Relaxed structures: SnGeSb4Te8

A uniaxial stress strained a sheet of SnGeSb4Te8 in its plane, at right angles to a shortest lattice vector. Positive strain is tensile. The atoms and the rest of the lattice relaxed, so that the only stress is the imposed one.

A sheet of SnGeSb4Te8, relaxed in PBE (VASP):
14
Lattice="7.4714 0 0 0 4.3075 0 0 0 24.0807" pbc="T T F"
Te 0.009 0 6.388
Te 3.738 2.154 6.394
Sb 2.503 0 8.097
Sb 6.239 2.154 8.087
Te 4.986 0 10.092
Te 1.237 2.154 10.106
Sb 0.002 0 12.116
Sb 3.741 2.154 12.076
Te 2.508 0 13.818
Te 6.203 2.154 13.841
Ge 4.991 0 16.218
Sn 1.225 2.154 16.173
Te 7.351 0 17.732
Te 3.833 2.154 17.657

A sheet of SnGeSb4Te8, -1.6% uniaxial strain in its plane, at right angles to a shortest lattice vector, relaxed in PBE (VASP):
14
Lattice="7.3519 0 0 0 4.3259 0 0 0 24.0807" pbc="T T F"
Te 7.306 0 6.352
Te 3.619 2.163 6.361
Sb 2.418 0 8.08
Sb 6.092 2.163 8.056
Te 4.888 0 10.077
Te 1.195 2.163 10.095
Sb 0.003 0 12.122
Sb 3.681 2.163 12.063
Te 2.488 0 13.824
Te 6.115 2.163 13.852
Sn 1.252 2.163 16.194
Ge 4.959 0 16.252
Te 3.824 2.163 17.697
Te 7.299 0 17.769

A sheet of SnGeSb4Te8, -0.8% uniaxial strain in its plane, at right angles to a shortest lattice vector, relaxed in PBE (VASP):
14
Lattice="7.4116 0 0 0 4.3164 0 0 0 24.0807" pbc="T T F"
Te 7.394 0 6.37
Te 3.679 2.158 6.377
Sb 2.46 0 8.089
Sb 6.165 2.158 8.072
Te 4.937 0 10.085
Te 1.216 2.158 10.1
Sb 0.003 0 12.119
Sb 3.711 2.158 12.07
Te 2.498 0 13.822
Te 6.16 2.158 13.846
Ge 4.975 0 16.234
Sn 1.237 2.158 16.184
Te 3.828 2.158 17.676
Te 7.324 0 17.751

A sheet of SnGeSb4Te8, +0.8% uniaxial strain in its plane, at right angles to a shortest lattice vector, relaxed in PBE (VASP):
14
Lattice="7.5312 0 0 0 4.2986 0 0 0 24.0807" pbc="T T F"
Te 0.037 0 6.406
Te 3.796 2.149 6.41
Sb 2.546 0 8.106
Sb 6.312 2.149 8.101
Te 5.035 0 10.099
Te 1.258 2.149 10.111
Sb 0.002 0 12.112
Sb 3.772 2.149 12.081
Te 2.518 0 13.814
Te 6.248 2.149 13.835
Ge 5.006 0 16.201
Sn 1.209 2.149 16.164
Te 3.836 2.149 17.638
Te 7.376 0 17.714

A sheet of SnGeSb4Te8, +1.6% uniaxial strain in its plane, at right angles to a shortest lattice vector, relaxed in PBE (VASP):
14
Lattice="7.591 0 0 0 4.2901 0 0 0 24.0807" pbc="T T F"
Te 0.065 0 6.425
Te 3.855 2.145 6.427
Sb 2.592 0 8.116
Sb 6.389 2.145 8.116
Te 5.085 0 10.107
Te 1.279 2.145 10.116
Sb 0.005 0 12.109
Sb 3.805 2.145 12.085
Te 2.531 0 13.81
Te 6.294 2.145 13.828
Ge 5.018 0 16.184
Sn 1.188 2.145 16.155
Te 3.836 2.145 17.618
Te 7.399 0 17.698

A sheet of SnGeSb4Te8, +1.6% uniaxial strain in its plane, at right angles to a shortest lattice vector, other dimensions held, relaxed in PBE (VASP):
14
Lattice="7.591 0 0 0 4.3074 0 0 0 24.0807" pbc="T T F"
Te 0.054 0 6.436
Te 3.844 2.154 6.439
Sb 2.582 0 8.124
Sb 6.379 2.154 8.124
Te 5.081 0 10.111
Te 1.275 2.154 10.121
Sb 0.004 0 12.11
Sb 3.805 2.154 12.086
Te 2.533 0 13.807
Te 6.296 2.154 13.825
Sn 1.2 2.154 16.146
Ge 5.028 0 16.175
Te 3.85 2.154 17.606
Te 7.411 0 17.684
